Computed properties of Sn5ZnTe6 (C2/m)

This crystal was derived from Sn5GeTe6 (C2/m) by replacing Ge by Zn.

Method
The geometry is from r2SCAN (VASP, 500 eV cutoff) under symmetry constraints. Values from PBEsol (VASP) and the machine-learned potential PET-OMat-S follow a separate relaxation.

Computing times, on virtual CPUs of a shared Intel Xeon server
Method | k-points | One run
r2SCAN (VASP) | 5×5×4 | not given
r2SCAN (GPAW) | 5×5×4 | 20 min on 8 CPUs
PBEsol (VASP) | 5×5×4 | not given
HSE06 (VASP) | 3×3×2 | not given
PET-OMat-S | n/a | under 1 s on 1 CPU
One run is the wall time to compute the 12-atom cell from scratch, at fixed geometry with those k-points, plus any analysis of its bands, orbitals and charges, which differs between methods.

A machine-learned potential finds that this structure, once disturbed, distorts and gains at least 11 meV per atom.

Properties
Property | Method and value
Formation energy (eV/atom) | r2SCAN gives −0.241, PBEsol gives −0.252, PET-OMat-S gives −0.268
Volume per atom (Å³) | r2SCAN gives 30.74, PBEsol gives 29.57, PET-OMat-S gives 31.37
Bulk modulus (GPa) | PET-OMat-S gives 37

It has no band gap in r2SCAN.

Stability
At 0 K, PET-OMat-S finds it unstable, with imaginary vibration at the zone centre (down to 47i cm⁻¹).

Structure
The crystal is monoclinic (C2/m). Its primitive cell in fractional coordinates:
a, b, c = 7.673, 7.673, 7.685 Å; α, β, γ = 99.68°, 99.68°, 120.03°
Zn 0.5 0.5 0.5
Sn 0 0 0
Sn 0.6685 0.3315 0
Sn 0.3315 0.6685 0
Sn 0.8335 0.1665 0.5
Sn 0.1665 0.8335 0.5
Te 0.263 0.263 0.7434
Te 0.737 0.737 0.2566
Te 0.895 0.5795 0.7379
Te 0.105 0.4205 0.2621
Te 0.4205 0.105 0.2621
Te 0.5795 0.895 0.7379

Zn has 6 Te at 2.97 to 3.01 Å; Sn has 6 Te at 3.13 to 3.27 Å.